Crystal record: Sr2ZnI6 (C2/m)

Sr2ZnI6 was built from Sr2MgI6 (C2/m) by replacing Mg by Zn.

The geometry is from r2SCAN+rVV10 (500 eV cutoff) under symmetry constraints. Single-point runs followed with the hybrid HSE06.

Computing times, on virtual CPUs of a shared AMD EPYC server
Method | k-points | One run
r2SCAN+rVV10 | 8×8×3 | 93 s on 2 CPUs
r2SCAN | 8×8×3 | 69 s on 2 CPUs
HSE06 | 8×8×3 | 74 s on 12 CPUs
One run is the wall time to compute the 9-atom cell from scratch, at fixed geometry with those k-points, plus any analysis of its bands, orbitals and charges, which differs between methods.

An atom moved by 1.2 Å as the cell relaxed, so its bonds may not be those that it was built with. A machine-learned potential finds that this structure, once disturbed, distorts and gains at least 65 meV per atom. Spin-orbit coupling is left out of the properties listed below, though the crystal holds I. The formation energy's elemental references include the I2 molecule.

Property | Method and value
Band gap (eV) | r2SCAN+rVV10 gives 2.49, HSE06 gives 3.05
Formation energy (eV/atom) | r2SCAN+rVV10 gives −1.735
Volume per atom (Å³) | r2SCAN+rVV10 gives 36.57

In r2SCAN+rVV10 the gap is nearly direct; the valence edge is mainly I p; the conduction edge is mainly Zn s and I p.

At 0 K, r2SCAN+rVV10 finds it unstable, with imaginary vibration at the zone centre (down to 79i cm⁻¹).

The crystal is monoclinic (C2/m). Its primitive cell in JSON:
{"lattice_angstrom": [[0.0, -4.5649, 0.0], [-7.0354, 2.2824, -0.9144], [1.9512, 0.0, -9.9945]], "species": ["Zn", "Sr", "Sr", "I", "I", "I", "I", "I", "I"], "fractional": [[0.0, 0.0, 0.0], [0.746, 0.492, 0.2666], [0.254, 0.508, 0.7334], [0.9345, 0.8689, 0.7584], [0.0655, 0.1311, 0.2416], [0.6401, 0.2802, 0.5563], [0.3599, 0.7198, 0.4437], [0.6417, 0.2833, 0.943], [0.3583, 0.7167, 0.057]]}